Computed properties of SrAgCrSe3 (P21/m)

The starting structure is a calculated one from the Open Quantum Materials Database.

r2SCAN: meta-GGA DFT (our DFT code), gave the structure
PBEsol: plane-wave DFT (our DFT code), relaxed for itself
PET-OMat-S: machine-learned potential, relaxed for itself

Computing times, on virtual CPUs of a shared AMD EPYC server
Method | k-points | One run
r2SCAN (our DFT code) | 4×6×3 | 3.1 min on 2 CPUs
r2SCAN (VASP) | 4×6×3 | not given
PBEsol (our DFT code) | 4×6×3 | 2 min on 1 CPU
TPSS (VASP) | 4×6×3 | not given
TASK (VASP) | 4×6×3 | not given
HSE06 (our DFT code) | 2×3×2 | 1.9 min on 2 CPUs
HSE12s (our DFT code) | 2×3×2 | 1.8 min on 2 CPUs
PET-OMat-S | n/a | under 1 s on 1 CPU
PBEsol+DMFT (w2dynamics) | 8×6×4 | not given
One run is the wall time to compute the 12-atom cell from scratch, at fixed geometry with those k-points, plus any analysis of its bands, orbitals and charges, which differs between methods. Semilocal runs correct the energies, forces and stresses of HSE06 (our DFT code) and HSE12s (our DFT code) for a coarse k-mesh, and a single run's time leaves them out. DMFT's k-points and times are for primitive cells, which can have fewer atoms, and one run covers its bands and all the iterations of its loop.

Bulk SrAgCrSe3 was computed with parallel spins. At its relaxed geometry under PBEsol, the lower of two antiparallel starts ends within 15 meV per magnetic atom, so the true order is left open.

{"space_group": "P21/m (No. 11)", "abc_angstrom": [7.667, 3.992, 9.316], "angles": [90, 107.13, 90], "sites": [["Cr", "2e", 0.3264, 0.25, 0.3513], ["Se", "2e", 0.1084, 0.75, 0.3786], ["Se", "2e", 0.4505, 0.25, 0.6319], ["Se", "2e", 0.2966, 0.25, 0.0503], ["Sr", "2e", 0.7693, 0.25, 0.227], ["Ag", "2e", 0.0891, 0.75, 0.0968]]}

Cr has 6 Se at 2.50 to 2.75 Å.

Formation energy (eV/atom): r2SCAN gives −1.103, PBEsol gives −0.850, PET-OMat-S gives −0.859
Bulk modulus (GPa): PBEsol gives 57, PET-OMat-S gives 49
Shear modulus (GPa): PBEsol gives 27, PET-OMat-S gives 22

At 0 K, PBEsol finds no imaginary vibration at the zone centre.